Relaxed structures: NbIr8

Films of NbIr8 with (110) faces were cut to different thicknesses. Each has the bulk's composition, and bare surfaces. Indices refer to the conventional cell of the ordered crystal (I4/mmm). On the cubic axes of the simpler crystal in which Nb and Ir aren't told apart, (110) is of the type {100}. The in-plane lattice was held at the bulk's, and all atoms relaxed.

The (110) surface of NbIr8 (I4/mmm), 5.8 Å film, relaxed in r2SCAN:
9
Lattice="3.8725 0 0 -1.9363 5.8082 0 0 0 16.8515" pbc="T T F"
Ir 0 0 6.575
Ir 1.936 1.951 6.606
Ir 0 3.857 6.606
Nb 1.936 0 8.426
Ir 0 1.909 8.426
Ir 1.936 3.899 8.426
Ir 1.936 1.951 10.245
Ir 0 3.857 10.245
Ir 0 0 10.277

The (110) surface of NbIr8 (I4/mmm), 5.8 Å film, relaxed in PBEsol:
9
Lattice="3.8565 0 0 -1.9282 5.7836 0 0 0 16.8515" pbc="T T F"
Ir 0 0 6.581
Ir 1.928 1.938 6.608
Ir 0 3.846 6.608
Nb 1.928 0 8.426
Ir 0 1.909 8.426
Ir 1.928 3.875 8.426
Ir 1.928 1.938 10.244
Ir 0 3.846 10.244
Ir 0 0 10.27

The (110) surface of NbIr8 (I4/mmm), 17.4 Å film, relaxed in r2SCAN:
27
Lattice="3.8725 0 0 -1.9363 5.8082 0 0 0 28.4186" pbc="T T F"
Ir 0 0 6.542
Ir 1.936 1.959 6.573
Ir 0 3.849 6.573
Nb 1.936 0 8.366
Ir 0 1.918 8.402
Ir 1.936 3.89 8.402
Ir 0 0 10.315
Ir 1.936 1.93 10.339
Ir 0 3.878 10.339
Ir 1.936 0 12.291
Ir 0 1.94 12.279
Ir 1.936 3.868 12.279
Nb 0 0 14.209
Ir 1.936 1.912 14.209
Ir 0 3.897 14.209
Ir 1.936 0 16.128
Ir 0 1.94 16.14
Ir 1.936 3.868 16.14
Ir 0 0 18.104
Ir 1.936 1.93 18.08
Ir 0 3.878 18.08
Ir 0 1.918 20.017
Ir 1.936 3.89 20.017
Nb 1.936 0 20.053
Ir 1.936 1.959 21.846
Ir 0 3.849 21.846
Ir 0 0 21.877

The (110) surface of NbIr8 (I4/mmm), 17.4 Å film, relaxed in PBEsol:
27
Lattice="3.8565 0 0 -1.9282 5.7836 0 0 0 28.4186" pbc="T T F"
Ir 0 0 6.575
Ir 1.928 1.948 6.601
Ir 0 3.836 6.601
Nb 1.928 0 8.387
Ir 0 1.916 8.428
Ir 1.928 3.868 8.428
Ir 0 0 10.336
Ir 1.928 1.921 10.355
Ir 0 3.862 10.355
Ir 1.928 0 12.296
Ir 0 1.932 12.287
Ir 1.928 3.852 12.287
Nb 0 0 14.209
Ir 1.928 1.907 14.209
Ir 0 3.877 14.209
Ir 1.928 0 16.123
Ir 0 1.932 16.132
Ir 1.928 3.852 16.132
Ir 0 0 18.083
Ir 1.928 1.921 18.064
Ir 0 3.862 18.064
Nb 1.928 0 20.032
Ir 0 1.916 19.991
Ir 1.928 3.868 19.991
Ir 0 0 21.844
Ir 1.928 1.948 21.818
Ir 0 3.836 21.818
